Relaxed structures: Ca2RhAl

Films of Ca2RhAl with (11-20) faces were cut to different thicknesses. Each has the bulk's composition, and bare surfaces. The in-plane lattice was held at the bulk's, and all atoms relaxed.

Ca2RhAl (R3m), relaxed in PBEsol (GPAW):
{"group": "R3m", "cell": {"a": 4.198, "c": 21.97}, "sites": [["Al", "3a", 0, 0, 0.757], ["Ca", "3a", 0, 0, 0.0008], ["Ca", "3a", 0, 0, 0.1794], ["Rh", "3a", 0, 0, 0.4227]]}

The (11-20) surface of Ca2RhAl (R3m), 4.2 Å film, relaxed in r2SCAN (VASP):
8
Lattice="8.0036 0.1059 0 -2.2754 6.8755 0 0 0 15.0988" pbc="T T F"
Al 3.915 5.907 6.016
Ca 3.257 1.868 6.557
Ca 6.848 3.063 6.556
Rh 4.483 4.186 7.547
Rh 5.621 0.748 7.552
Ca 2.119 5.306 8.542
Ca 5.711 6.501 8.543
Al 5.053 2.469 9.083

The (11-20) surface of Ca2RhAl (R3m), 4.2 Å film, relaxed in PBEsol (GPAW):
8
Lattice="7.7142 0.0002 0 -2.2843 6.9022 0 0 0 15.0988" pbc="T T F"
Al 3.688 5.839 6.012
Ca 3.082 1.812 6.55
Ca 6.602 2.998 6.568
Rh 5.41 0.672 7.541
Rh 4.268 4.124 7.557
Ca 1.94 5.263 8.549
Ca 5.46 6.449 8.531
Al 4.83 2.388 9.087

The (11-20) surface of Ca2RhAl (R3m), 6.3 Å film, relaxed in r2SCAN (VASP):
12
Lattice="8.0036 0.1059 0 -2.2754 6.8755 0 0 0 17.1977" pbc="T T F"
Rh 5.636 0.683 6.537
Ca 3.053 2.2 6.616
Ca 6.804 3.414 6.589
Al 4.123 5.286 6.563
Ca 7.925 0.166 8.599
Al 5.291 1.664 8.599
Rh 4.617 4.031 8.599
Ca 1.857 5.73 8.599
Ca 3.053 2.2 10.581
Ca 6.804 3.414 10.608
Al 4.123 5.286 10.635
Rh 5.636 0.683 10.661

The (11-20) surface of Ca2RhAl (R3m), 6.3 Å film, relaxed in PBEsol (GPAW):
12
Lattice="7.7142 0.0002 0 -2.2843 6.9022 0 0 0 17.1977" pbc="T T F"
Al 3.89 5.209 6.507
Rh 5.443 0.603 6.551
Ca 2.923 2.127 6.58
Ca 6.521 3.335 6.57
Ca 7.613 0.052 8.599
Al 5.074 1.64 8.599
Rh 4.377 3.993 8.599
Ca 1.724 5.73 8.599
Rh 5.443 0.603 10.647
Ca 2.923 2.127 10.618
Ca 6.521 3.335 10.628
Al 3.89 5.209 10.691

The (11-20) surface of Ca2RhAl (R3m), 8.4 Å film, relaxed in r2SCAN (VASP):
16
Lattice="8.0036 0.1059 0 -2.2754 6.8755 0 0 0 19.2965" pbc="T T F"
Al 4.084 5.365 6.378
Ca 3.13 2.172 6.62
Ca 6.781 3.371 6.604
Rh 5.629 0.742 6.744
Rh 4.571 4.013 8.329
Ca 7.938 0.117 8.509
Ca 1.855 5.701 8.508
Al 5.295 1.691 8.857
Al 4.157 5.129 10.44
Ca 2.993 2.263 10.788
Ca 6.8 3.555 10.788
Rh 5.709 0.575 10.967
Rh 4.491 4.18 12.552
Ca 1.992 5.61 12.677
Ca 5.644 6.809 12.693
Al 5.222 1.927 12.919

The (11-20) surface of Ca2RhAl (R3m), 8.4 Å film, relaxed in PBEsol (GPAW):
16
Lattice="7.7142 0.0002 0 -2.2843 6.9022 0 0 0 19.2965" pbc="T T F"
Al 3.869 5.299 6.348
Ca 2.962 2.109 6.619
Ca 6.529 3.286 6.61
Rh 5.426 0.656 6.742
Rh 4.352 3.961 8.328
Ca 7.66 0.023 8.511
Ca 1.692 5.676 8.504
Al 5.072 1.632 8.851
Al 3.93 5.083 10.446
Ca 2.834 2.225 10.793
Ca 6.518 3.475 10.786
Rh 5.494 0.509 10.968
Rh 4.284 4.107 12.555
Ca 1.82 5.56 12.678
Ca 5.387 6.737 12.687
Al 5.011 1.848 12.949
